Relaxed structures: AuGa2

Films of AuGa2 with (111) faces were cut to different thicknesses. Each has the bulk's composition, and bare surfaces. The in-plane lattice was held at the bulk's, and all atoms relaxed.

The (111) surface of AuGa2 (Fm-3m), 3.5 Å film, relaxed in r2SCAN (VASP):
3
Lattice="4.3146 0 0 -2.1573 3.7365 0 0 0 14.7559" pbc="T T F"
Ga 0 0 6.801
Au 2.157 1.246 7.378
Ga 0 2.491 7.955

The (111) surface of AuGa2 (Fm-3m), 3.5 Å film, relaxed in PBEsol (GPAW):
3
Lattice="4.3135 0 0 -2.1568 3.7356 0 0 0 14.7559" pbc="T T F"
Ga 0 0 6.776
Au 2.157 1.245 7.378
Ga 0 2.49 7.98

The (111) surface of AuGa2 (Fm-3m), 7.0 Å film, relaxed in r2SCAN (VASP):
6
Lattice="4.3146 0 0 -2.1573 3.7365 0 0 0 18.2677" pbc="T T F"
Ga 0 0 6.615
Au 2.157 1.246 7.364
Ga 0 2.491 8.226
Ga 2.157 1.246 10.042
Au 0 2.491 10.903
Ga 0 0 11.653

The (111) surface of AuGa2 (Fm-3m), 7.0 Å film, relaxed in PBEsol (GPAW):
6
Lattice="4.3135 0 0 -2.1568 3.7356 0 0 0 18.2677" pbc="T T F"
Ga 0 0 6.602
Au 2.157 1.245 7.352
Ga 0 2.49 8.25
Ga 2.157 1.245 10.017
Au 0 2.49 10.916
Ga 0 0 11.666

The (111) surface of AuGa2 (Fm-3m), 10.5 Å film, relaxed in r2SCAN (VASP):
9
Lattice="4.3146 0 0 -2.1573 3.7365 0 0 0 21.7794" pbc="T T F"
Ga 0 0 6.516
Au 2.157 1.246 7.323
Ga 0 2.491 8.216
Ga 2.157 1.246 9.978
Au 0 2.491 10.89
Ga 0 0 11.801
Ga 0 2.491 13.563
Au 0 0 14.456
Ga 2.157 1.246 15.264

The (111) surface of AuGa2 (Fm-3m), 10.5 Å film, relaxed in PBEsol (GPAW):
9
Lattice="4.3135 0 0 -2.1568 3.7356 0 0 0 21.7794" pbc="T T F"
Ga 0 0 6.512
Au 2.157 1.245 7.318
Ga 0 2.49 8.221
Ga 2.157 1.245 9.979
Au 0 2.49 10.89
Ga 0 0 11.801
Ga 0 2.49 13.558
Au 0 0 14.461
Ga 2.157 1.245 15.267

The (111) surface of AuGa2 (Fm-3m), 14.0 Å film, relaxed in r2SCAN (VASP):
12
Lattice="4.3146 0 0 -2.1573 3.7365 0 0 0 25.2912" pbc="T T F"
Ga 0 0 6.57
Au 2.157 1.246 7.345
Ga 0 2.491 8.194
Ga 2.157 1.246 10.003
Au 0 2.491 10.885
Ga 0 0 11.746
Ga 0 2.491 13.545
Au 0 0 14.406
Ga 2.157 1.246 15.289
Ga 0 0 17.097
Au 2.157 1.246 17.947
Ga 0 2.491 18.721

The (111) surface of AuGa2 (Fm-3m), 14.0 Å film, relaxed in PBEsol (GPAW):
12
Lattice="4.3135 0 0 -2.1568 3.7356 0 0 0 25.2912" pbc="T T F"
Ga 0 0 6.582
Au 2.157 1.245 7.347
Ga 0 2.49 8.213
Ga 2.157 1.245 10.003
Au 0 2.49 10.888
Ga 0 0 11.748
Ga 0 2.49 13.543
Au 0 0 14.403
Ga 2.157 1.245 15.288
Ga 0 0 17.078
Au 2.157 1.245 17.944
Ga 0 2.49 18.709
